Computed properties of TiNiPt5 (P4/mmm)

TiNiPt5 was modelled from TiNiAl5 (P4/mmm) by replacing Al by Pt.

Method
The geometry is from r2SCAN (our DFT code, 500 eV cutoff) under symmetry constraints. Values from the hybrid HSE06 (our DFT code) and PBEsol (our DFT code) follow a separate relaxation.

Computing times, on virtual CPUs of a shared AMD EPYC server
Method | k-points | One run
r2SCAN (our DFT code) | 10×10×6 | 2.1 min on 1 CPU
r2SCAN (VASP) | 10×10×6 | not given
PBEsol (our DFT code) | 10×10×6 | 78 s on 1 CPU
LAK (VASP) | 10×10×6 | not given
rMS-RPBEl (VASP) | 10×10×6 | not given
HISS (our DFT code) | 8×8×5 | 73 s on 8 CPUs
HSE06 (our DFT code) | 8×8×5 | 77 s on 12 CPUs
One run is the wall time to compute the 7-atom cell from scratch, at fixed geometry with those k-points, plus any analysis of its bands, orbitals and charges, which differs between methods.

r2SCAN tends to overstate a metal's moments. HSE06 tends to make a metal's bands too wide and its moments too large, so a GGA is often nearer to measurement. The density of states is a broadened average over interpolated bands, and can be 20% or more from the value at the Fermi level itself. Bulk TiNiPt5 was computed with parallel spins. At its relaxed geometry under PBEsol, the lower of two antiparallel starts ends within 15 meV per magnetic atom, so the true order is left open. That test may not hold for r2SCAN, which finds much larger moments.

Structure
The crystal is tetragonal (P4/mmm). Its primitive cell in extended XYZ format, in Å:
7
Lattice="2.7662 0 2.7662 2.7662 0 -2.7662 0 7.0678 0" pbc="T T T"
Pt 2.766 0 0
Pt 1.383 1.94 -1.383
Pt 1.383 5.127 -1.383
Pt 1.383 1.94 1.383
Pt 1.383 5.127 1.383
Ti 0 0 0
Ni 0 3.534 0

Properties
Property | Method and value
Formation energy (eV/atom) | r2SCAN gives −0.365, HSE06 gives −0.466, PBEsol gives −0.299
Spin moment per atom (μB) | r2SCAN gives 0.36, HSE06 gives 0.40, PBEsol gives 0.15
Volume per atom (Å³) | r2SCAN gives 15.45, HSE06 gives 15.56, PBEsol gives 15.13
Bulk modulus (GPa) | PBEsol gives 223
Density of states at E_F (states/eV per atom) | r2SCAN gives 0.95, HSE06 gives 0.43, PBEsol gives 1.48

It has no band gap in r2SCAN, and the states at the Fermi level are mainly Pt d and Ni d. It has none in HISS or HSE06 either.

Stability
At 0 K, r2SCAN finds it unstable, with imaginary vibration at the zone centre (down to 153i cm⁻¹), though r2SCAN in the program VASP finds no imaginary vibration at the zone centre.